Relaxed structures: Ta2O5

The amount of Zr in Ta2O5 was varied, by putting it in place of one Ta atom in cells of 28 and 14 atoms. In each cell the atoms and the lattice relaxed.

Ta2O5 (Pmmn), relaxed in r2SCAN:
{"group": "Pmmn", "origin": 2, "cell": {"a": 3.836, "b": 13.006, "c": 3.876}, "sites": [["O", "2a", 0.25, 0.25, 0.0061], ["O", "4e", 0.25, 0.1008, 0.5093], ["O", "4e", 0.25, 0.5649, 0.9973], ["Ta", "4e", 0.25, 0.1041, 0.0295]]}

Zr substituting for Ta in Ta2O5 (Pmmn), 12.5% Zr, spin-polarized, relaxed in r2SCAN:
28
Lattice="-3.8561 -0.0004 -3.8864 3.8561 -0.0004 -3.8864 0 -13.1274 -0.0015" pbc="T T T"
O -0.007 -4.121 -7.754
O 0.005 -11.239 -5.854
O -1.928 -4.573 -5.805
O 1.928 -4.576 -5.791
O 0.003 -1.985 -5.839
O 1.928 -8.279 -5.743
Ta -0.005 -11.241 -3.985
Ta 0.008 -1.916 -3.956
O -1.928 -10.785 -3.903
O 1.928 -10.731 -3.894
O 0.05 -9.121 -3.875
O 3.806 -9.121 -3.875
Zr -1.928 -8.492 -3.854
Ta 1.928 -8.543 -3.857
O -1.928 -6.453 -3.864
O 1.928 -6.538 -3.853
O 0.007 -4.12 -3.868
O -1.928 -2.392 -3.885
O 1.928 -2.425 -3.879
O 0.038 -0.03 -3.889
O 3.818 -0.03 -3.889
Ta 1.928 -4.663 -3.832
Ta -1.928 -4.618 -3.829
O -0.005 -11.239 -1.967
O 1.928 -8.294 -1.979
O -0.003 -1.985 -1.953
Ta 0.005 -11.24 -0.099
Ta -0.008 -1.915 -0.07

Zr substituting for Ta in Ta2O5 (Pmmn), 12.5% Zr, spin-polarized, relaxed in PBEsol:
28
Lattice="-3.8562 -0.0016 -3.8797 3.8562 -0.0016 -3.8797 0 -13.1075 -0.0056" pbc="T T T"
O -0.007 -4.119 -7.751
O 0.005 -11.227 -5.84
O -1.928 -4.559 -5.812
O 1.928 -4.559 -5.8
O 0.001 -1.983 -5.821
O 1.928 -8.269 -5.749
Ta -0.004 -11.222 -3.946
O -1.928 -10.768 -3.896
O 1.928 -10.711 -3.886
O 0.047 -9.107 -3.875
O 3.809 -9.107 -3.875
Zr -1.928 -8.485 -3.863
Ta 1.928 -8.531 -3.865
O -1.928 -6.451 -3.869
O 1.928 -6.532 -3.866
Ta 1.928 -4.662 -3.865
Ta -1.928 -4.615 -3.865
O 0.007 -4.118 -3.871
O -1.928 -2.39 -3.876
O 1.928 -2.424 -3.874
Ta 0.008 -1.922 -3.905
O 0.041 -0.032 -3.879
O 3.815 -0.032 -3.879
O -0.005 -11.225 -1.96
O 1.928 -8.272 -1.985
O -0.001 -1.981 -1.941
Ta 0.004 -11.221 -0.066
Ta -0.008 -1.92 -0.025

Zr substituting for Ta in Ta2O5 (Pmmn), 25% Zr, spin-polarized, relaxed in r2SCAN:
14
Lattice="-3.8738 0 0 0 0.0001 -3.8903 0 -13.2634 0.0002" pbc="T T T"
O -1.937 -6.504 -3.89
Ta -1.937 -4.665 -3.889
O 0 -11.456 -1.945
O -1.937 -8.206 -1.945
O -1.937 -4.581 -1.944
O 0 -1.993 -1.946
Ta 0 -11.369 0
O -1.937 -10.953 0
O 0 -9.32 0
Zr -1.937 -8.621 0
O 0 -4.134 0
O -1.937 -2.41 0
Ta 0 -1.937 -0.003
O 0 -0.06 0

Zr substituting for Ta in Ta2O5 (Pmmn), 25% Zr, spin-polarized, relaxed in PBEsol (doubtful):
14
Lattice="-3.8734 0 0 0 0 -3.8851 0 -13.23 0" pbc="T T T"
Ta 0 -11.334 -3.883
O -1.937 -10.916 -3.885
Ta 0 -1.936 -3.884
O 0 -11.427 -1.942
O -1.937 -8.178 -1.943
O -1.937 -4.57 -1.943
O 0 -1.999 -1.943
O 0 -9.288 0
Zr -1.937 -8.601 -0.001
O -1.937 -6.494 -0.001
Ta -1.937 -4.653 -0.001
O 0 -4.13 0
O -1.937 -2.409 0
O 0 -0.059 0
